Relaxed structures: V3Cr2

In V3Cr2, one Cr atom in 10 was replaced by Fe, Cu or W. All runs used one cell of 25 atoms, in which the atoms and the lattice relaxed.

V3Cr2 (I4/mmm), relaxed in r2SCAN+rVV10:
{"group": "I4/mmm", "cell": {"a": 2.903, "c": 14.58}, "sites": [["Cr", "4e", 0, 0, 0.3998], ["V", "2a", 0, 0, 0], ["V", "4e", 0, 0, 0.1955]]}

Fe substituting for Cr in V3Cr2 (I4/mmm), 1 in 10, relaxed in r2SCAN:
{"group": "I4", "cell": {"a": 6.488, "c": 14.607}, "sites": [["Cr", "2a", 0, 0, 0.6007], ["Cr", "8c", 0.1006, 0.6993, 0.3001], ["Cr", "8c", 0.1007, 0.7001, 0.1], ["Fe", "2a", 0, 0, 0.7995], ["V", "2a", 0, 0, 0.0038], ["V", "2a", 0, 0, 0.2003], ["V", "2a", 0, 0, 0.3955], ["V", "8c", 0.0989, 0.6998, 0.8954], ["V", "8c", 0.0994, 0.6997, 0.7002], ["V", "8c", 0.1012, 0.7005, 0.5044]]}

Fe substituting for Cr in V3Cr2 (I4/mmm), 1 in 10, relaxed in PBEsol:
{"group": "I4", "cell": {"a": 6.445, "c": 14.507}, "sites": [["Cr", "2a", 0, 0, 0.6008], ["Cr", "8c", 0.1006, 0.6993, 0.3], ["Cr", "8c", 0.1008, 0.7001, 0.1], ["Fe", "2a", 0, 0, 0.7996], ["V", "2a", 0, 0, 0.0031], ["V", "2a", 0, 0, 0.2003], ["V", "2a", 0, 0, 0.3961], ["V", "8c", 0.0991, 0.6996, 0.896], ["V", "8c", 0.0995, 0.6995, 0.7001], ["V", "8c", 0.1012, 0.7005, 0.5039]]}

Fe substituting for Cr in V3Cr2 (I4/mmm), 1 in 10, relaxed in r2SCAN+rVV10:
{"group": "I4", "cell": {"a": 6.472, "c": 14.571}, "sites": [["Cr", "2a", 0, 0, 0.6007], ["Cr", "8c", 0.1006, 0.6993, 0.3001], ["Cr", "8c", 0.1007, 0.7001, 0.1], ["Fe", "2a", 0, 0, 0.7995], ["V", "2a", 0, 0, 0.0037], ["V", "2a", 0, 0, 0.2003], ["V", "2a", 0, 0, 0.3955], ["V", "8c", 0.0989, 0.6998, 0.8954], ["V", "8c", 0.0994, 0.6997, 0.7002], ["V", "8c", 0.1012, 0.7005, 0.5044]]}

Cu substituting for Cr in V3Cr2 (I4/mmm), 1 in 10, relaxed in r2SCAN:
{"group": "I4", "cell": {"a": 6.506, "c": 14.645}, "sites": [["Cr", "2a", 0, 0, 0.6018], ["Cr", "8c", 0.102, 0.7005, 0.0998], ["Cr", "8c", 0.1028, 0.6983, 0.3002], ["Cu", "2a", 0, 0, 0.7984], ["V", "2a", 0, 0, 0.0024], ["V", "2a", 0, 0, 0.201], ["V", "2a", 0, 0, 0.3954], ["V", "8c", 0.1014, 0.6901, 0.8969], ["V", "8c", 0.102, 0.6922, 0.6983], ["V", "8c", 0.1041, 0.7015, 0.5051]]}

Cu substituting for Cr in V3Cr2 (I4/mmm), 1 in 10, relaxed in PBEsol:
{"group": "I4", "cell": {"a": 6.463, "c": 14.54}, "sites": [["Cr", "2a", 0, 0, 0.2018], ["Cr", "8c", 0.1022, 0.7005, 0.6997], ["Cr", "8c", 0.1022, 0.6985, 0.9001], ["Cu", "2a", 0, 0, 0.3987], ["V", "2a", 0, 0, 0.6021], ["V", "2a", 0, 0, 0.8009], ["V", "2a", 0, 0, 0.9962], ["V", "8c", 0.101, 0.6913, 0.4974], ["V", "8c", 0.1016, 0.6929, 0.2985], ["V", "8c", 0.1041, 0.7012, 0.1044]]}

Cu substituting for Cr in V3Cr2 (I4/mmm), 1 in 10, relaxed in r2SCAN+rVV10:
{"group": "I4", "cell": {"a": 6.489, "c": 14.609}, "sites": [["Cr", "2a", 0, 0, 0.6019], ["Cr", "8c", 0.102, 0.7005, 0.0998], ["Cr", "8c", 0.103, 0.6983, 0.3002], ["Cu", "2a", 0, 0, 0.7984], ["V", "2a", 0, 0, 0.0023], ["V", "2a", 0, 0, 0.201], ["V", "2a", 0, 0, 0.3955], ["V", "8c", 0.1013, 0.6903, 0.8969], ["V", "8c", 0.1019, 0.6924, 0.6984], ["V", "8c", 0.1041, 0.7015, 0.505]]}

W substituting for Cr in V3Cr2 (I4/mmm), 1 in 10, relaxed in r2SCAN:
{"group": "I4", "cell": {"a": 6.547, "c": 14.68}, "sites": [["Cr", "2a", 0, 0, 0.5985], ["Cr", "8c", 0.098, 0.7011, 0.3003], ["Cr", "8c", 0.0996, 0.7004, 0.0997], ["V", "2a", 0, 0, 0.0054], ["V", "2a", 0, 0, 0.2], ["V", "2a", 0, 0, 0.3955], ["V", "8c", 0.1, 0.7005, 0.5047], ["V", "8c", 0.1026, 0.6948, 0.6984], ["V", "8c", 0.103, 0.6935, 0.8972], ["W", "2a", 0, 0, 0.7998]]}

W substituting for Cr in V3Cr2 (I4/mmm), 1 in 10, relaxed in PBEsol:
{"group": "I4", "cell": {"a": 6.501, "c": 14.582}, "sites": [["Cr", "2a", 0, 0, 0.5986], ["Cr", "8c", 0.0977, 0.7013, 0.3001], ["Cr", "8c", 0.0997, 0.7004, 0.0998], ["V", "2a", 0, 0, 0.0048], ["V", "2a", 0, 0, 0.2], ["V", "2a", 0, 0, 0.3961], ["V", "8c", 0.1002, 0.7004, 0.504], ["V", "8c", 0.1025, 0.6949, 0.6984], ["V", "8c", 0.1027, 0.6939, 0.8979], ["W", "2a", 0, 0, 0.7998]]}

W substituting for Cr in V3Cr2 (I4/mmm), 1 in 10, relaxed in r2SCAN+rVV10:
{"group": "I4", "cell": {"a": 6.531, "c": 14.644}, "sites": [["Cr", "2a", 0, 0, 0.5985], ["Cr", "8c", 0.098, 0.7011, 0.3002], ["Cr", "8c", 0.0996, 0.7004, 0.0997], ["V", "2a", 0, 0, 0.0053], ["V", "2a", 0, 0, 0.2], ["V", "2a", 0, 0, 0.3956], ["V", "8c", 0.1001, 0.7005, 0.5046], ["V", "8c", 0.1026, 0.6948, 0.6984], ["V", "8c", 0.103, 0.6936, 0.8973], ["W", "2a", 0, 0, 0.7998]]}
